Relaxed structures: CoNiCu6

Films of CoNiCu6 with (11-20) faces were cut to different thicknesses. Each has the bulk's composition, and bare surfaces. The in-plane lattice was held at the bulk's, and all atoms relaxed.

CoNiCu6 (R3m), spin-polarized, relaxed in r2SCAN:
{"group": "R3m", "cell": {"a": 2.509, "c": 49.522}, "sites": [["Co", "3a", 0, 0, 0.6262], ["Cu", "3a", 0, 0, 0.1248], ["Cu", "3a", 0, 0, 0.2505], ["Cu", "3a", 0, 0, 0.3744], ["Cu", "3a", 0, 0, 0.4999], ["Cu", "3a", 0, 0, 0.7496], ["Cu", "3a", 0, 0, 0.8752], ["Ni", "3a", 0, 0, 0.9995]]}

The (11-20) surface of CoNiCu6 (R3m), 3.7 Å film, spin-polarized, relaxed in PBEsol:
24
Lattice="16.458 0 0 -0.3788 4.3079 0 0 0 15.4968" pbc="T T F"
Cu 8.231 0.007 6.544
Cu 4.003 1.047 6.541
Cu 10.145 1.651 6.539
Cu 5.922 2.684 6.544
Cu 12.105 3.28 6.542
Cu 1.695 3.716 6.539
Ni 16.231 2.111 6.621
Co 14.403 0.582 6.674
Cu 6.115 0.528 7.748
Cu 12.233 1.135 7.748
Cu 1.902 1.558 7.748
Cu 8.036 2.163 7.748
Co 14.218 2.725 7.748
Cu 3.807 3.204 7.748
Cu 9.969 3.798 7.748
Ni 16.079 4.271 7.748
Co 14.403 0.582 8.822
Ni 16.231 2.111 8.876
Cu 8.231 0.007 8.953
Cu 4.003 1.047 8.956
Cu 10.145 1.651 8.958
Cu 5.922 2.684 8.953
Cu 12.105 3.28 8.955
Cu 1.695 3.716 8.958

The (11-20) surface of CoNiCu6 (R3m), 3.7 Å film, spin-polarized, relaxed in r2SCAN:
24
Lattice="16.5722 0.0033 0 -0.3805 4.3281 0 0 0 15.4968" pbc="T T F"
Cu 8.282 0.015 6.544
Cu 4.043 1.051 6.541
Cu 10.204 1.668 6.541
Cu 5.966 2.701 6.545
Cu 12.16 3.311 6.543
Cu 1.721 3.735 6.539
Ni 16.373 2.105 6.626
Co 14.493 0.577 6.667
Cu 6.161 0.535 7.748
Cu 12.306 1.156 7.748
Cu 1.94 1.562 7.748
Cu 8.088 2.181 7.748
Co 14.309 2.728 7.748
Cu 3.842 3.219 7.748
Cu 10.022 3.83 7.748
Ni -0.374 4.277 7.748
Co 14.493 0.577 8.83
Ni 16.373 2.105 8.871
Cu 8.282 0.015 8.953
Cu 4.043 1.051 8.955
Cu 10.204 1.668 8.956
Cu 5.966 2.701 8.952
Cu 12.16 3.311 8.953
Cu 1.721 3.735 8.957

The (11-20) surface of CoNiCu6 (R3m), 5.0 Å film, spin-polarized, relaxed in PBEsol:
32
Lattice="16.458 0 0 -0.3788 4.3079 0 0 0 16.7451" pbc="T T F"
Cu 8.222 0.018 6.564
Cu 4.008 1.045 6.564
Cu 10.142 1.657 6.569
Ni 16.231 2.107 6.648
Cu 5.925 2.686 6.562
Cu 12.101 3.282 6.574
Cu 1.69 3.72 6.564
Co 14.414 0.567 6.733
Cu 6.113 0.531 7.69
Cu 12.248 1.138 7.691
Cu 1.903 1.56 7.693
Cu 8.033 2.174 7.688
Co 14.219 2.706 7.708
Cu 3.813 3.198 7.685
Cu 9.958 3.81 7.685
Ni 16.07 4.265 7.716
Co 14.408 0.552 9.037
Ni 16.26 2.111 9.029
Cu 8.222 0.02 9.057
Cu 4.002 1.044 9.061
Cu 10.147 1.656 9.06
Cu 5.924 2.685 9.056
Cu 12.059 3.292 9.055
Cu 1.713 3.714 9.052
Co 14.225 2.721 10.012
Ni 16.042 4.261 10.098
Cu 6.115 0.532 10.183
Cu 12.291 1.128 10.171
Cu 1.88 1.567 10.182
Cu 8.033 2.172 10.181
Cu 3.819 3.199 10.181
Cu 9.953 3.811 10.176

The (11-20) surface of CoNiCu6 (R3m), 5.0 Å film, spin-polarized, relaxed in r2SCAN:
32
Lattice="16.5722 0.0033 0 -0.3805 4.3281 0 0 0 16.7451" pbc="T T F"
Cu 8.273 0.022 6.565
Cu 4.048 1.051 6.563
Cu 10.203 1.664 6.569
Cu 5.969 2.702 6.559
Cu 12.166 3.299 6.575
Cu 1.721 3.74 6.566
Co 14.506 0.575 6.719
Ni 16.363 2.127 6.666
Cu 6.159 0.539 7.686
Cu 12.315 1.14 7.683
Cu 1.94 1.568 7.692
Cu 8.083 2.188 7.682
Co 14.305 2.707 7.705
Cu 3.852 3.215 7.679
Cu 10.014 3.826 7.683
Ni 16.189 4.293 7.714
Co 14.495 0.543 9.04
Ni 16.379 2.129 9.031
Cu 8.274 0.024 9.063
Cu 4.042 1.051 9.066
Cu 10.204 1.662 9.062
Cu 5.969 2.703 9.059
Cu 12.124 3.304 9.062
Cu 1.75 3.732 9.054
Co 14.315 2.739 10.027
Ni 16.172 4.291 10.079
Cu 6.159 0.538 10.186
Cu 12.356 1.135 10.17
Cu 1.912 1.576 10.179
Cu 8.083 2.186 10.18
Cu 3.858 3.215 10.182
Cu 10.013 3.828 10.177

The (11-20) surface of CoNiCu6 (R3m), 6.2 Å film, spin-polarized, relaxed in PBEsol:
40
Lattice="16.458 0 0 -0.3788 4.3079 0 0 0 17.9935" pbc="T T F"
Cu 8.23 0.009 6.545
Cu 4.002 1.047 6.544
Cu 10.153 1.648 6.546
Cu 5.924 2.683 6.544
Cu 1.677 3.732 6.549
Cu 12.118 3.263 6.554
Co 14.412 0.566 6.715
Ni 16.22 2.127 6.66
Cu 6.117 0.528 7.699
Cu 12.254 1.123 7.709
Cu 1.898 1.572 7.708
Cu 8.036 2.165 7.7
Cu 3.808 3.202 7.698
Cu 9.968 3.798 7.699
Ni 16.062 4.287 7.732
Co 14.22 2.713 7.767
Cu 8.228 0.008 8.997
Co 14.4 0.566 8.997
Cu 4.008 1.046 8.997
Cu 10.143 1.647 8.997
Ni 16.242 2.122 8.997
Cu 5.922 2.683 8.997
Cu 12.073 3.285 8.997
Cu 1.706 3.72 8.997
Co 14.22 2.713 10.226
Cu 6.117 0.528 10.294
Cu 12.254 1.123 10.284
Cu 1.898 1.572 10.286
Cu 8.036 2.165 10.294
Cu 3.808 3.202 10.295
Cu 9.968 3.798 10.295
Ni 16.062 4.287 10.262
Co 14.412 0.566 11.278
Ni 16.22 2.127 11.333
Cu 8.23 0.009 11.449
Cu 4.002 1.047 11.449
Cu 10.153 1.648 11.447
Cu 5.924 2.683 11.45
Cu 12.118 3.263 11.44
Cu 1.677 3.732 11.444

The (11-20) surface of CoNiCu6 (R3m), 6.2 Å film, spin-polarized, relaxed in r2SCAN:
40
Lattice="16.5722 0.0033 0 -0.3805 4.3281 0 0 0 17.9935" pbc="T T F"
Cu 8.28 0.014 6.541
Cu 4.034 1.055 6.54
Cu 10.213 1.658 6.546
Cu 5.964 2.701 6.54
Cu 1.7 3.749 6.542
Cu 12.172 3.291 6.551
Co 14.53 0.548 6.689
Ni 16.342 2.121 6.666
Cu 6.158 0.536 7.693
Cu 12.332 1.137 7.699
Cu 1.926 1.58 7.703
Cu 8.085 2.18 7.693
Cu 3.84 3.221 7.69
Cu 10.021 3.821 7.697
Ni -0.376 4.297 7.731
Co 14.311 2.727 7.754
Cu 8.274 0.013 8.997
Co 14.508 0.585 8.997
Cu 4.043 1.057 8.997
Cu 10.203 1.659 8.997
Ni 16.376 2.135 8.997
Cu 5.962 2.701 8.997
Cu 12.137 3.308 8.997
Cu 1.738 3.74 8.997
Co 14.311 2.727 10.239
Cu 6.158 0.536 10.301
Cu 12.332 1.137 10.295
Cu 1.926 1.58 10.29
Cu 8.085 2.18 10.3
Cu 3.84 3.221 10.303
Cu 10.021 3.821 10.296
Ni -0.376 4.297 10.263
Co 14.53 0.548 11.305
Ni 16.342 2.121 11.327
Cu 10.213 1.658 11.447
Cu 12.172 3.291 11.443
Cu 8.28 0.014 11.452
Cu 4.034 1.055 11.453
Cu 5.964 2.701 11.453
Cu 1.7 3.749 11.451
